Relaxed structures: Al5P2Sb3

One point defect at a time was put into Al5P2Sb3: Sb-on-Al antisite (next to 1 P and 3 Sb); P-on-Sb antisite (site 1 of 2); H interstitial. The perfect cell has 30 atoms. Its lattice was held, and the atoms relaxed.

A neutral Sb-on-Al antisite (next to 1 P and 3 Sb) in Al5P2Sb3 (Imm2), 30-atom cell, relaxed in r2SCAN:
30
Lattice="-4.1643 0 -5.8524 -8.3287 0 5.8524 -2.0822 10.4726 -2.9262" pbc="T T T"
Sb -6.412 8.22 -7.516
Al -4.14 0.042 -5.785
Al -8.354 8.146 -5.727
Sb -4.298 8.182 -5.579
Sb -4.154 2.222 -4.383
P -8.311 6.165 -4.389
Sb -8.318 10.451 -4.38
P -4.125 5.781 -4.25
Al -6.218 5.994 -3.073
Al -10.416 6.056 -3.105
Al -6.237 2.293 -2.789
Al -2.094 2.53 -2.821
P -10.4 4.297 -1.476
Sb -10.405 8.206 -1.507
Sb -6.247 8.179 -1.524
Sb -2.061 0.354 -1.44
P -6.246 4.267 -1.442
P -2.048 4.402 -1.413
Al -12.471 4.27 -0.17
Al -8.32 4.375 -0.174
Al -4.154 4.394 -0.156
Al -8.345 0.032 0.112
Al -4.135 0.028 0.109
Al -8.322 8.151 0.114
P -8.314 6.162 1.431
Sb -8.336 2.298 1.46
Sb -4.156 2.285 1.465
Al -10.383 6.034 2.741
Al -6.239 2.327 3.042
Sb -6.227 -0.001 4.343

A neutral Sb-on-Al antisite (next to 1 P and 3 Sb) in Al5P2Sb3 (Imm2), 30-atom cell, relaxed in PBEsol:
30
Lattice="-4.1536 0 -5.8312 -8.3071 0 5.8312 -2.0768 10.4422 -2.9156" pbc="T T T"
Sb -6.427 8.192 -7.517
Al -8.349 8.121 -5.707
Sb -4.362 8.14 -5.521
Sb -4.161 2.225 -4.364
P -8.286 6.152 -4.363
P -4.096 5.766 -4.252
Sb -8.288 10.407 -4.346
Al -10.383 6.038 -3.086
Al -6.194 5.972 -3.077
Al -6.236 2.277 -2.763
Al -2.101 2.555 -2.818
Sb -2.019 0.355 -1.467
P -10.361 4.282 -1.467
Sb -6.246 8.148 -1.531
P -6.221 4.258 -1.439
P -2.046 4.411 -1.398
Sb -10.434 8.162 -1.45
Al -12.433 4.253 -0.191
Al -8.287 4.367 -0.182
Al -4.145 4.395 -0.159
Al -12.411 0.047 0.065
Al -8.319 0.016 0.149
Al -4.085 0.024 0.098
Al -8.314 8.124 0.117
Sb -4.143 2.283 1.447
P -8.274 6.14 1.428
Sb -8.258 10.441 1.406
Sb -8.318 2.303 1.456
Al -10.336 6.015 2.712
Al -6.219 2.321 3.028

A neutral P-on-Sb antisite (site 1 of 2) in Al5P2Sb3 (Imm2), 30-atom cell, relaxed in r2SCAN:
30
Lattice="-4.1643 0 -5.8524 -8.3287 0 5.8524 -2.0822 10.4726 -2.9262" pbc="T T T"
Sb -6.217 8.201 -7.325
Al -4.167 0.005 -5.745
Al -8.321 8.167 -5.715
Sb -4.176 2.272 -4.378
P -8.351 6.201 -4.362
P -4.135 6.207 -4.447
Sb -4.138 10.447 -4.444
Sb -8.365 10.451 -4.342
Al -6.231 6.118 -3.11
Al -10.423 6.239 -2.988
Al -6.264 2.307 -2.765
Al -2.077 2.324 -2.79
Al -6.222 10.455 -2.839
Al -10.431 10.259 -2.712
P -10.409 4.349 -1.471
P -6.241 4.327 -1.482
P -2.09 4.322 -1.468
P -10.414 8.172 -1.464
Sb -6.274 8.202 -1.461
Al -12.494 4.39 -0.157
Al -8.314 4.377 -0.139
Al -4.179 4.411 -0.14
Al -12.34 8.158 -0.009
Al -8.487 8.158 0.003
Sb -8.327 2.193 1.448
Sb -4.156 2.268 1.447
P -8.336 6.214 1.444
Sb -8.318 10.429 1.46
Al -10.411 6.092 2.75
Al -6.236 2.321 3.067

A neutral P-on-Sb antisite (site 1 of 2) in Al5P2Sb3 (Imm2), 30-atom cell, relaxed in PBEsol:
30
Lattice="-4.1536 0 -5.8312 -8.3071 0 5.8312 -2.0768 10.4422 -2.9156" pbc="T T T"
Sb -6.201 8.169 -7.301
Al -4.157 0.006 -5.72
Al -8.299 8.141 -5.689
Sb -4.167 2.273 -4.361
P -4.124 6.188 -4.428
Sb -4.126 10.416 -4.435
P -8.331 6.18 -4.34
Sb -8.346 10.422 -4.324
Al -6.214 6.096 -3.107
Al -10.398 6.218 -2.983
Al -2.071 2.323 -2.777
Al -6.202 10.424 -2.825
Al -6.25 2.303 -2.749
Al -10.407 10.225 -2.694
P -10.381 4.339 -1.463
P -6.225 4.321 -1.474
P -2.086 4.315 -1.457
P -10.386 8.139 -1.46
Sb -6.257 8.171 -1.454
Al -12.462 4.381 -0.162
Al -8.291 4.369 -0.144
Al -4.169 4.406 -0.145
Al -12.307 8.131 -0.01
Al -8.468 8.131 0.004
Sb -8.306 2.189 1.438
Sb -4.144 2.268 1.438
P -8.312 6.193 1.442
Sb -8.295 10.398 1.452
Al -10.384 6.068 2.733
Al -6.219 2.316 3.057

A neutral H interstitial in Al5P2Sb3 (Imm2), 30-atom cell, relaxed in r2SCAN:
31
Lattice="-4.1643 0 -5.8524 -8.3287 0 5.8524 -2.0822 10.4726 -2.9262" pbc="T T T"
Sb -6.224 8.17 -7.248
Al -8.35 8.215 -5.658
Al -4.137 8.176 -5.626
P -8.325 6.174 -4.406
P -4.132 6.156 -4.363
Sb -4.142 2.302 -4.322
Al -10.431 6.055 -3.145
Al -6.232 6.062 -3.101
Al -6.268 2.257 -2.732
Al -2.055 2.296 -2.699
P -10.43 4.297 -1.509
P -6.243 4.298 -1.479
Sb -10.452 8.125 -1.512
Sb -6.197 8.193 -1.511
P -2.05 4.317 -1.437
Sb -6.41 0 -1.306
Sb -1.88 0 -1.32
Al -8.348 4.418 -0.219
Al -4.149 4.411 -0.175
Al -12.478 4.394 -0.131
Al -8.329 8.101 0.02
Al -4.158 0 0.068
Al -12.024 0 0.351
Al -8.919 0 0.371
H -10.433 0 1.266
Sb -8.37 2.348 1.414
Sb -4.115 2.279 1.415
P -8.348 6.175 1.417
Al -10.396 6.079 2.795
Al -6.247 2.372 2.946
Sb -6.273 0 4.077

A neutral H interstitial in Al5P2Sb3 (Imm2), 30-atom cell, relaxed in PBEsol:
31
Lattice="-4.1536 0 -5.8312 -8.3071 0 5.8312 -2.0768 10.4422 -2.9156" pbc="T T T"
Sb -6.223 8.134 -7.22
Al -8.34 8.201 -5.629
Al -4.125 8.159 -5.61
P -8.307 6.155 -4.392
Sb -4.146 2.308 -4.304
P -4.126 6.14 -4.35
Al -10.404 6.024 -3.149
Al -6.22 6.037 -3.101
Al -6.263 2.241 -2.714
Al -2.048 2.283 -2.694
P -10.407 4.288 -1.503
P -6.23 4.287 -1.477
Sb -10.429 8.087 -1.512
Sb -6.182 8.169 -1.518
P -2.049 4.303 -1.434
Sb -6.431 0 -1.275
Sb -1.845 0 -1.306
Al -8.327 4.418 -0.233
Al -4.143 4.405 -0.186
Al -12.449 4.39 -0.142
Al -4.145 0 0.043
Al -8.308 8.073 0.018
Al -11.956 0 0.389
Al -8.847 0 0.353
H -10.377 0 1.337
Sb -4.105 2.273 1.398
Sb -8.353 2.355 1.404
P -8.33 6.154 1.413
Al -10.373 6.052 2.773
Al -6.231 2.369 2.933
Sb -6.264 0 4.067
